Relaxed structures: Pd2Pt4Ge3

A uniaxial stress strained Pd2Pt4Ge3 along [010]. Positive strain is tensile. Indices refer to the conventional cell of the ordered crystal (Amm2). On the hexagonal axes of the simpler crystal in which Pd and Pt aren't told apart, [010] is of the type <10-10>. The atoms and the rest of the lattice relaxed, so that the only stress is the imposed one.

Pd2Pt4Ge3 (Amm2), relaxed in r2SCAN (VASP):
{"group": "Amm2", "cell": {"a": 3.604, "b": 11.645, "c": 6.59}, "sites": [["Ge", "2b", 0.5, 0, 0.9943], ["Ge", "4d", 0, 0.1679, 0.4956], ["Pd", "2a", 0, 0, 0.267], ["Pd", "2b", 0.5, 0, 0.6054], ["Pt", "4d", 0, 0.1356, 0.862], ["Pt", "4e", 0.5, 0.1879, 0.209]]}

Pd2Pt4Ge3 (Amm2), relaxed in PBEsol (GPAW):
{"group": "Amm2", "cell": {"a": 3.52, "b": 11.621, "c": 6.63}, "sites": [["Ge", "2b", 0.5, 0, 0.9966], ["Ge", "4d", 0, 0.1668, 0.4974], ["Pd", "2a", 0, 0, 0.2708], ["Pd", "2b", 0.5, 0, 0.6086], ["Pt", "4d", 0, 0.1366, 0.8626], ["Pt", "4e", 0.5, 0.1901, 0.202]]}

Pd2Pt4Ge3 (Amm2), -1% uniaxial strain along [010], relaxed in r2SCAN (VASP):
{"group": "Amm2", "cell": {"a": 3.624, "b": 11.527, "c": 6.609}, "sites": [["Ge", "2b", 0.5, 0, 0.9948], ["Ge", "4d", 0, 0.1677, 0.4967], ["Pd", "2a", 0, 0, 0.2666], ["Pd", "2b", 0.5, 0, 0.604], ["Pt", "4d", 0, 0.1349, 0.8622], ["Pt", "4e", 0.5, 0.1886, 0.2084]]}

Pd2Pt4Ge3 (Amm2), -1% uniaxial strain along [010], relaxed in PBEsol (GPAW):
{"group": "Amm2", "cell": {"a": 3.546, "b": 11.505, "c": 6.64}, "sites": [["Ge", "2b", 0.5, 0, 0.997], ["Ge", "4d", 0, 0.1666, 0.4983], ["Pd", "2a", 0, 0, 0.2697], ["Pd", "2b", 0.5, 0, 0.6069], ["Pt", "4d", 0, 0.1358, 0.8631], ["Pt", "4e", 0.5, 0.1908, 0.2018]]}

Pd2Pt4Ge3 (Amm2), +1% uniaxial strain along [010], relaxed in r2SCAN (VASP):
{"group": "Amm2", "cell": {"a": 3.587, "b": 11.76, "c": 6.569}, "sites": [["Ge", "2b", 0.5, 0, 0.994], ["Ge", "4d", 0, 0.168, 0.4947], ["Pd", "2a", 0, 0, 0.2673], ["Pd", "2b", 0.5, 0, 0.6068], ["Pt", "4d", 0, 0.1364, 0.8618], ["Pt", "4e", 0.5, 0.1874, 0.2094]]}

Pd2Pt4Ge3 (Amm2), +1% uniaxial strain along [010], relaxed in PBEsol (GPAW):
{"group": "Amm2", "cell": {"a": 3.486, "b": 11.738, "c": 6.634}, "sites": [["Ge", "2b", 0.5, 0, 0.9963], ["Ge", "4d", 0, 0.1668, 0.4968], ["Pd", "2a", 0, 0, 0.2724], ["Pd", "2b", 0.5, 0, 0.6107], ["Pt", "4d", 0, 0.1378, 0.8619], ["Pt", "4e", 0.5, 0.1892, 0.2016]]}

Pd2Pt4Ge3 (Amm2), +2% uniaxial strain along [010], relaxed in r2SCAN (VASP):
{"group": "Amm2", "cell": {"a": 3.569, "b": 11.876, "c": 6.551}, "sites": [["Ge", "2b", 0.5, 0, 0.9937], ["Ge", "4d", 0, 0.1681, 0.4938], ["Pd", "2a", 0, 0, 0.2679], ["Pd", "2b", 0.5, 0, 0.6084], ["Pt", "4d", 0, 0.1372, 0.8616], ["Pt", "4e", 0.5, 0.1869, 0.2096]]}

Pd2Pt4Ge3 (Amm2), +2% uniaxial strain along [010], relaxed in PBEsol (GPAW):
{"group": "Amm2", "cell": {"a": 3.45, "b": 11.854, "c": 6.641}, "sites": [["Ge", "2b", 0.5, 0, 0.9959], ["Ge", "4d", 0, 0.1668, 0.4962], ["Pd", "2a", 0, 0, 0.2738], ["Pd", "2b", 0.5, 0, 0.6129], ["Pt", "4d", 0, 0.1391, 0.8611], ["Pt", "4e", 0.5, 0.1884, 0.2013]]}

Pd2Pt4Ge3 (Amm2), +2% uniaxial strain along [010], other dimensions held, relaxed in r2SCAN (VASP):
{"group": "Amm2", "cell": {"a": 3.606, "b": 11.876, "c": 6.588}, "sites": [["Ge", "2b", 0.5, 0, 0.9933], ["Ge", "4d", 0, 0.1681, 0.4936], ["Pd", "2a", 0, 0, 0.2672], ["Pd", "2b", 0.5, 0, 0.6083], ["Pt", "4d", 0, 0.1372, 0.861], ["Pt", "4e", 0.5, 0.186, 0.211]]}

Pd2Pt4Ge3 (Amm2), +2% uniaxial strain along [010], other dimensions held, relaxed in PBEsol (GPAW):
{"group": "Amm2", "cell": {"a": 3.52, "b": 11.854, "c": 6.63}, "sites": [["Ge", "2b", 0.5, 0, 0.9955], ["Ge", "4d", 0, 0.167, 0.4956], ["Pd", "2a", 0, 0, 0.2715], ["Pd", "2b", 0.5, 0, 0.6116], ["Pt", "4d", 0, 0.1382, 0.8617], ["Pt", "4e", 0.5, 0.1882, 0.2034]]}
